Relaxed structures: Ge3Si3N8

In Ge3Si3N8, one Si atom in 6 (site 1 of 2) was replaced by Al, Ga or In. All runs used one cell of 28 atoms, in which the atoms and the lattice relaxed.

Al substituting for Si (site 1 of 2) in Ge3Si3N8 (C2), 1 in 6, spin-polarized, relaxed in PBEsol (VASP):
28
Lattice="4.6572 0 -4.66 0 -6.7017 0 -4.7424 0 -4.7449" pbc="T T T"
N -0.954 -6.518 -8.168
N -1.238 -3.46 -7.884
Si 0.495 -3.348 -7.632
Si -0.65 -0.035 -6.46
N 1.039 -0.182 -6.135
N 0.829 -3.2 -5.921
N -1.526 -1.466 -5.943
N 3.286 -4.76 -5.835
N -1.242 -5.303 -5.656
N 3.483 -1.921 -5.62
Ge -3.042 -4.986 -5.353
Ge 1.675 -1.677 -5.296
Ge -0.043 -4.28 -4.702
Ge 2.957 -4.986 -4.051
Ge -1.76 -1.677 -4.108
N -3.568 -1.921 -3.785
N 1.157 -5.303 -3.749
N -3.371 -4.76 -3.569
N -0.914 -3.2 -3.484
N 1.441 -1.466 -3.462
N -1.124 -0.182 -3.27
Si 0.565 -0.035 -2.945
Al -2.371 -5.804 -2.372
Si 2.329 -2.458 -2.33
Si -0.58 -3.348 -1.773
N 1.153 -3.46 -1.521
N 0.869 -6.518 -1.237
Ge 0 -0.871 0

Ga substituting for Si (site 1 of 2) in Ge3Si3N8 (C2), 1 in 6, spin-polarized, relaxed in PBEsol (VASP):
28
Lattice="4.6617 0 -4.6604 0 -6.7329 0 -4.7456 0 -4.7439" pbc="T T T"
N -0.95 -6.543 -8.162
N -1.239 -3.472 -7.876
Si 0.492 -3.351 -7.63
Si -0.665 -0.04 -6.451
N 1.017 -0.209 -6.114
N 0.832 -3.222 -5.919
N -1.537 -1.474 -5.942
N 3.308 -4.759 -5.814
N -1.248 -5.331 -5.651
N 3.489 -1.922 -5.624
Ge -3.051 -5.004 -5.366
Ge 1.678 -1.7 -5.293
Ge -0.042 -4.306 -4.702
Ge -1.762 -1.7 -4.112
Ge 2.967 -5.004 -4.038
N 1.164 -5.331 -3.754
N -3.573 -1.922 -3.781
N -3.392 -4.759 -3.59
N -0.916 -3.222 -3.486
N 1.453 -1.474 -3.462
N -1.101 -0.209 -3.29
Si 0.581 -0.04 -2.953
Ga -2.373 -5.834 -2.372
Si 2.331 -2.469 -2.33
Si -0.576 -3.351 -1.775
N 1.155 -3.472 -1.528
N 0.866 -6.543 -1.242
Ge 0 -0.866 0

In substituting for Si (site 1 of 2) in Ge3Si3N8 (C2), 1 in 6, spin-polarized, relaxed in PBEsol (VASP):
28
Lattice="4.6888 0 -4.6687 0 -6.8259 0 -4.783 0 -4.7621" pbc="T T T"
N -0.954 -6.626 -8.153
N -1.26 -3.5 -7.863
Si 0.466 -3.355 -7.666
Si -0.728 -0.067 -6.427
N -1.598 -1.506 -5.955
N 0.927 -0.295 -6.045
N 0.839 -3.303 -5.945
N 3.428 -4.752 -5.728
N -1.291 -5.417 -5.647
N 3.508 -1.91 -5.648
Ge -3.12 -5.05 -5.443
Ge 1.677 -1.775 -5.295
Ge -0.047 -4.391 -4.715
Ge -1.772 -1.775 -4.135
Ge 3.025 -5.05 -3.988
N 1.197 -5.417 -3.783
N -3.603 -1.91 -3.783
N -3.523 -4.752 -3.703
N -0.934 -3.303 -3.486
N 1.503 -1.506 -3.475
N -1.021 -0.295 -3.386
Si 0.634 -0.067 -3.004
In -2.392 -5.896 -2.381
Si 2.344 -2.497 -2.334
Si -0.56 -3.355 -1.764
N 1.166 -3.5 -1.567
N 0.86 -6.626 -1.277
Ge 0 -0.844 0
